Crystal record: TiCuAl2 (Pmn21)

TiCuAl2 was built from TiNiAl2 (Pmn21; itself made from TiSi by substitution) by replacing Ni by Cu.

How was it computed?
VASP relaxed the cell in PBEsol, with PBE PAW potentials (Al, Ti_sv, Cu), a 500 eV cutoff, Gaussian smearing of 0.1 eV. A copy was also relaxed with the machine-learned potential PET-OMat-S.

Computing times, on virtual CPUs of a shared server
Method | k-points | One run
PBEsol (VASP) | 10×8×7 | 4.4 min on 1 CPU
PET-OMat-S | n/a | under 1 s on 1 CPU
One run is the wall time to compute the 8-atom cell from scratch, at fixed geometry with those k-points, plus any analysis of its bands, orbitals and charges, which differs between methods.

The density of states is a broadened average over interpolated bands, and can be 20% or more from the value at the Fermi level itself.

Where are the atoms?
The crystal is orthorhombic (Pmn21). Its primitive cell in extended XYZ format, in Å:
8
Lattice="4.1206 0 0 0 5.276 0 0 0 5.3421" pbc="T T T"
Al 0 0.736 4.67
Al 2.06 1.577 0.684
Al 2.06 4.541 1.999
Al 0 3.699 3.355
Ti 2.06 2.008 3.329
Ti 0 3.268 0.658
Cu 0 0.779 2.001
Cu 2.06 4.497 4.672

What does the calculation predict?
Formation energy (eV/atom): PBEsol gives −0.300, PET-OMat-S gives −0.305
Volume per atom (Å³): PBEsol gives 14.52, PET-OMat-S gives 14.90
Bulk modulus (GPa): PET-OMat-S gives 111
Density of states at E_F (states/eV per atom): PBEsol gives 0.54

It has no band gap in PBEsol, and the states at the Fermi level are mainly Ti d. The force field EAM has no result, as it relaxes the parent to another structure.

What is known of its stability?
At 0 K, PET-OMat-S finds no imaginary vibration in a supercell of 64 atoms.